Cs2Rb2TeSe (P21/m)

Cs2Rb2TeSe was derived from CsRbTe (P4/nmm) by replacing 50% of the Te by Se in an ordered pattern, then rearranging the Se and Te atoms into a pattern of space group P-1.

How was it computed?
r2SCAN: meta-GGA DFT (VASP), gave the structure
HSE06: hybrid DFT (VASP), at the r2SCAN geometry
PBEsol: plane-wave DFT (GPAW), relaxed for itself

Computing times, on virtual CPUs of a shared AMD EPYC server
Method | k-points | One run
r2SCAN (VASP) | 2×2×2 | not given
r2SCAN (GPAW) | 2×2×2 | 28 min on 8 CPUs
PBEsol (GPAW) | 2×2×2 | 3.4 min on 8 CPUs
HSE06 (VASP) | 1×1×1 | not given
r2SCAN50 (VASP) | 1×1×1 | not given
One run is the wall time to compute the 24-atom cell from scratch, at fixed geometry with those k-points, plus any analysis of its bands, orbitals and charges, which differs between methods.

Spin-orbit coupling is left out of the properties listed below, though the crystal holds Te.

Where are the atoms?
data_Cs2Rb2TeSe
_symmetry_space_group_name_H-M 'P21/m'
_symmetry_Int_Tables_number 11
_cell_length_a 8.515
_cell_length_b 6.016
_cell_length_c 12.002
_cell_angle_alpha 90
_cell_angle_beta 90.05
_cell_angle_gamma 90
loop_
_atom_site_label
_atom_site_fract_x
_atom_site_fract_y
_atom_site_fract_z
Rb1 0.491 0.25 0.1145
Rb2 0.5098 0.25 0.6354
Se1 0.2632 0.75 0.1188
Te1 0.7352 0.25 0.3691
Cs1 0.0106 0.25 0.1159
Cs2 0.0104 0.75 0.3655

What does the calculation predict?
Band gap (eV): r2SCAN gives 2.19, HSE06 gives 2.63, PBEsol gives 1.85
Formation energy (eV/atom): r2SCAN gives −1.243, PBEsol gives −1.035
Volume per atom (Å³): r2SCAN gives 51.23, PBEsol gives 48.72
Harmonic-mean electron mass (m_e): r2SCAN gives 0.333, PBEsol gives 0.314

In r2SCAN the valence edge is mainly Te p and Se p; the conduction edge is mainly Cs s, Te s and Rb s. r2SCAN50 typically makes a semiconductor's gap 2.2 eV too wide. The hybrid r2SCAN50 in the program VASP disagrees on the band gap, giving 4.76 eV.

What is known of its stability?
At 0 K, the machine-learned potential MACE-MPA-0+D3(BJ) finds no imaginary vibration at the zone centre.